Relaxed structures: SiO2

In SiO2, a fraction x of the Si atoms was replaced by Ti. Every composition used one cell of 9 atoms with 3 of these sites, and the atoms and the lattice relaxed.

TiSi2O6 (C2), relaxed in r2SCAN (VASP):
{"group": "C2", "cell": {"a": 9.314, "b": 4.914, "c": 5.638, "beta": 91.01}, "sites": [["O", "4c", 0.0907, 0.6702, 0.2158], ["O", "4c", 0.1321, 0.2518, 0.8494], ["O", "4c", 0.2223, 0.0806, 0.4309], ["Si", "4c", 0.2393, 0.7695, 0.3406], ["Ti", "2a", 0, 0.4559, 0]]}

TiSi2O6 (C2), relaxed in LDA (Quantum ESPRESSO):
{"group": "C2", "cell": {"a": 9.224, "b": 4.831, "c": 5.554, "beta": 91.2}, "sites": [["O", "4c", 0.0868, 0.6677, 0.2199], ["O", "4c", 0.1346, 0.2437, 0.8539], ["O", "4c", 0.2221, 0.092, 0.4218], ["Si", "4c", 0.2377, 0.7722, 0.34], ["Ti", "2a", 0, 0.4488, 0]]}

Ti2SiO6 (C2), relaxed in r2SCAN (VASP):
{"group": "C2", "cell": {"a": 9.005, "b": 5.538, "c": 5.852, "beta": 91.37}, "sites": [["O", "4c", 0.0591, 0.3542, 0.2939], ["O", "4c", 0.1347, 0.6919, 0.5975], ["O", "4c", 0.1985, 0.9549, 0.0263], ["Si", "2b", 0, 0.5232, 0.5], ["Ti", "4c", 0.2291, 0.2374, 0.1738]]}

TiO2 (P3221), relaxed in r2SCAN (VASP):
{"group": "P3_221", "cell": {"a": 5.72, "c": 6.285}, "sites": [["O", "6c", 0.2082, 0.7836, 0.5032], ["Ti", "3a", 0, 0.4978, "1/3"]]}
